Relaxed structures: Hf4C3N

The amount of Zr in strained Hf4C3N was varied, by putting it in place of one Hf atom (next to 6 C) in cells of 32 and 8 atoms. In each cell the atoms and the lattice normal to the strained plane relaxed.

Hf4C3N (R-3m), under -0.5% of biaxial strain in the (0001) plane ({111} on the underlying cubic axes), relaxed in PBE:
{"group": "R-3m", "cell": {"a": 3.256, "c": 32.138}, "sites": [["C", "3b", 0, 0, 0.5], ["C", "6c", 0, 0, 0.2515], ["Hf", "6c", 0, 0, 0.1255], ["Hf", "6c", 0, 0, 0.3762], ["N", "3a", 0, 0, 0]]}

Zr substituting for Hf (next to 6 C) in Hf4C3N (R-3m), under -0.5% of biaxial strain in the (0001) plane ({111} on the underlying cubic axes), 6.25% Zr, relaxed in PBE:
{"group": "R3m", "cell": {"a": 6.511, "c": 32.183}, "sites": [["C", "3a", 0, 0, 0.2516], ["C", "3a", 0, 0, 0.5], ["C", "3a", 0, 0, 0.7484], ["C", "9b", 0.0001, 0.5, 0.2516], ["C", "9b", 0.0016, 0.5008, 0.5003], ["C", "9b", 0.1674, 0.3347, 0.0815], ["Hf", "3a", 0, 0, 0.376], ["Hf", "3a", 0, 0, 0.6238], ["Hf", "3a", 0, 0, 0.8747], ["Hf", "9b", 0, 0.5, 0.3762], ["Hf", "9b", 0, 0.5, 0.1255], ["Hf", "9b", 0, 0.5, 0.6238], ["Hf", "9b", 0.1667, 0.3334, 0.2079], ["N", "3a", 0, 0, 0], ["N", "9b", 0.1668, 0.3336, 0.3332], ["Zr", "3a", 0, 0, 0.1255]]}

Zr substituting for Hf (next to 6 C) in Hf4C3N (R-3m), under -0.5% of biaxial strain in the (0001) plane ({111} on the underlying cubic axes), 25% Zr, relaxed in PBE:
8
Lattice="-3.2556 0 0 1.6278 2.8195 0 0 -1.8796 -10.7688" pbc="T T T"
N -1.628 0.94 -10.759
Hf -1.628 -0.94 -9.384
C 0 0 -8.135
Hf -1.628 0.94 -6.725
C -1.628 -0.94 -5.414
Zr 0 0 -4.054
C -1.628 0.94 -2.615
Hf 0 1.88 -1.373
